Relaxed structures: CoNi2Ga3

In CoNi2Ga3, every Ga atom was replaced by Al, Si or In. Each began in the structure of CoNi2Ga3, and the atoms and the lattice relaxed within its symmetry.

CoNi2Ga3 (P4/mmm), relaxed in PBEsol (VASP):
{"group": "P4/mmm", "cell": {"a": 2.814, "c": 8.887}, "sites": [["Co", "1a", 0, 0, 0], ["Ga", "1d", 0.5, 0.5, 0.5], ["Ga", "2h", 0.5, 0.5, 0.164], ["Ni", "2g", 0, 0, 0.3304]]}

CoNi2Ga3 (P4/mmm), relaxed in OFR2 (VASP):
{"group": "P4/mmm", "cell": {"a": 2.796, "c": 8.934}, "sites": [["Co", "1a", 0, 0, 0], ["Ga", "1d", 0.5, 0.5, 0.5], ["Ga", "2h", 0.5, 0.5, 0.164], ["Ni", "2g", 0, 0, 0.3302]]}

CoNi2Al3 (P4/mmm), relaxed in OFR2 (VASP):
{"group": "P4/mmm", "cell": {"a": 2.814, "c": 8.721}, "sites": [["Al", "1d", 0.5, 0.5, 0.5], ["Al", "2h", 0.5, 0.5, 0.1638], ["Co", "1a", 0, 0, 0], ["Ni", "2g", 0, 0, 0.3308]]}

CoNi2Si3 (P4/mmm), relaxed in r2SCAN (VASP):
{"group": "P4/mmm", "cell": {"a": 2.784, "c": 8.28}, "sites": [["Co", "1a", 0, 0, 0], ["Ni", "2g", 0, 0, 0.3327], ["Si", "1d", 0.5, 0.5, 0.5], ["Si", "2h", 0.5, 0.5, 0.1609]]}

CoNi2Si3 (P4/mmm), relaxed in PBEsol (VASP):
{"group": "P4/mmm", "cell": {"a": 2.79, "c": 8.296}, "sites": [["Co", "1a", 0, 0, 0], ["Ni", "2g", 0, 0, 0.3323], ["Si", "1d", 0.5, 0.5, 0.5], ["Si", "2h", 0.5, 0.5, 0.1609]]}

CoNi2Si3 (P4/mmm), relaxed in OFR2 (VASP):
{"group": "P4/mmm", "cell": {"a": 2.789, "c": 8.257}, "sites": [["Co", "1a", 0, 0, 0], ["Ni", "2g", 0, 0, 0.3324], ["Si", "1d", 0.5, 0.5, 0.5], ["Si", "2h", 0.5, 0.5, 0.161]]}

CoNi2In3 (P4/mmm), spin-polarized, relaxed in OFR2 (VASP):
{"group": "P4/mmm", "cell": {"a": 3.084, "c": 9.353}, "sites": [["Co", "1a", 0, 0, 0], ["In", "1d", 0.5, 0.5, 0.5], ["In", "2h", 0.5, 0.5, 0.1649], ["Ni", "2g", 0, 0, 0.3317]]}

CoNi2Al3 (P4/mmm), held on the lattice of CoNi2Ga3, relaxed in r2SCAN (VASP):
{"group": "P4/mmm", "cell": {"a": 2.813, "c": 8.936}, "sites": [["Al", "1d", 0.5, 0.5, 0.5], ["Al", "2h", 0.5, 0.5, 0.163], ["Co", "1a", 0, 0, 0], ["Ni", "2g", 0, 0, 0.3298]]}

CoNi2Al3 (P4/mmm), held on the lattice of CoNi2Ga3, relaxed in PBEsol (VASP):
{"group": "P4/mmm", "cell": {"a": 2.814, "c": 8.887}, "sites": [["Al", "1d", 0.5, 0.5, 0.5], ["Al", "2h", 0.5, 0.5, 0.163], ["Co", "1a", 0, 0, 0], ["Ni", "2g", 0, 0, 0.3304]]}

CoNi2Al3 (P4/mmm), held on the lattice of CoNi2Ga3, relaxed in OFR2 (VASP):
{"group": "P4/mmm", "cell": {"a": 2.796, "c": 8.935}, "sites": [["Al", "1d", 0.5, 0.5, 0.5], ["Al", "2h", 0.5, 0.5, 0.1627], ["Co", "1a", 0, 0, 0], ["Ni", "2g", 0, 0, 0.3296]]}
